Relaxed structures: RhCu2Al6

Hydrostatic pressure was applied to RhCu2Al6. The atoms and the lattice relaxed at each pressure.

RhCu2Al6 (C2/m), unstable to distortion according to a learned potential, relaxed in r2SCAN (VASP):
{"group": "C2/m", "cell": {"a": 8.086, "b": 5.928, "c": 6.56, "beta": 111.71}, "sites": [["Al", "4e", 0.25, 0.25, 0], ["Al", "8j", 0.0786, 0.235, 0.3458], ["Cu", "4i", 0.1649, 0.5, 0.6611], ["Rh", "2a", 0, 0, 0]]}

RhCu2Al6 (C2/m), unstable to distortion according to a learned potential, relaxed in PBEsol (SIESTA):
{"group": "C2/m", "cell": {"a": 8.123, "b": 5.924, "c": 6.56, "beta": 111.63}, "sites": [["Al", "4e", 0.25, 0.25, 0], ["Al", "8j", 0.0808, 0.2431, 0.3406], ["Cu", "4i", 0.1655, 0.5, 0.6619], ["Rh", "2a", 0, 0, 0]]}

RhCu2Al6 (C2/m), at 5 GPa, relaxed in r2SCAN (VASP):
{"group": "C2/m", "cell": {"a": 8.001, "b": 5.813, "c": 6.464, "beta": 111.27}, "sites": [["Al", "4e", 0.25, 0.25, 0], ["Al", "8j", 0.0797, 0.2405, 0.3433], ["Cu", "4i", 0.1666, 0.5, 0.6629], ["Rh", "2a", 0, 0, 0]]}

RhCu2Al6 (C2/m), at 5 GPa, relaxed in PBE (VASP):
{"group": "C2/m", "cell": {"a": 8.074, "b": 5.836, "c": 6.495, "beta": 110.95}, "sites": [["Al", "4e", 0.25, 0.25, 0], ["Al", "8j", 0.0809, 0.2462, 0.3394], ["Cu", "4i", 0.1678, 0.5, 0.6634], ["Rh", "2a", 0, 0, 0]]}

RhCu2Al6 (C2/m), at 5 GPa, relaxed in PBEsol (SIESTA):
{"group": "C2/m", "cell": {"a": 8.026, "b": 5.83, "c": 6.466, "beta": 111.33}, "sites": [["Al", "4e", 0.25, 0.25, 0], ["Al", "8j", 0.0818, 0.2466, 0.3389], ["Cu", "4i", 0.1663, 0.5, 0.6628], ["Rh", "2a", 0, 0, 0]]}

RhCu2Al6 (C2/m), at 10 GPa, relaxed in r2SCAN (VASP):
{"group": "C2/m", "cell": {"a": 7.923, "b": 5.729, "c": 6.383, "beta": 110.99}, "sites": [["Al", "4e", 0.25, 0.25, 0], ["Al", "8j", 0.0806, 0.2439, 0.3418], ["Cu", "4i", 0.1674, 0.5, 0.664], ["Rh", "2a", 0, 0, 0]]}

RhCu2Al6 (C2/m), at 10 GPa, relaxed in PBE (VASP):
{"group": "C2/m", "cell": {"a": 7.981, "b": 5.756, "c": 6.41, "beta": 110.73}, "sites": [["Al", "4e", 0.25, 0.25, 0], ["Al", "8j", 0.0815, 0.2479, 0.339], ["Cu", "4i", 0.1682, 0.5, 0.6642], ["Rh", "2a", 0, 0, 0]]}

RhCu2Al6 (C2/m), at 10 GPa, relaxed in PBEsol (SIESTA):
{"group": "C2/m", "cell": {"a": 7.94, "b": 5.755, "c": 6.385, "beta": 111.11}, "sites": [["Al", "4e", 0.25, 0.25, 0], ["Al", "8j", 0.0822, 0.2479, 0.3385], ["Cu", "4i", 0.1666, 0.5, 0.6634], ["Rh", "2a", 0, 0, 0]]}

RhCu2Al6 (C2/m), at 15 GPa, relaxed in r2SCAN (VASP):
{"group": "C2/m", "cell": {"a": 7.85, "b": 5.661, "c": 6.313, "beta": 110.77}, "sites": [["Al", "4e", 0.25, 0.25, 0], ["Al", "8j", 0.0812, 0.2458, 0.3411], ["Cu", "4i", 0.1677, 0.5, 0.6647], ["Rh", "2a", 0, 0, 0]]}

RhCu2Al6 (C2/m), at 15 GPa, relaxed in PBEsol (SIESTA):
{"group": "C2/m", "cell": {"a": 7.864, "b": 5.688, "c": 6.316, "beta": 110.91}, "sites": [["Al", "4e", 0.25, 0.25, 0], ["Al", "8j", 0.0825, 0.2486, 0.3386], ["Cu", "4i", 0.1669, 0.5, 0.6639], ["Rh", "2a", 0, 0, 0]]}
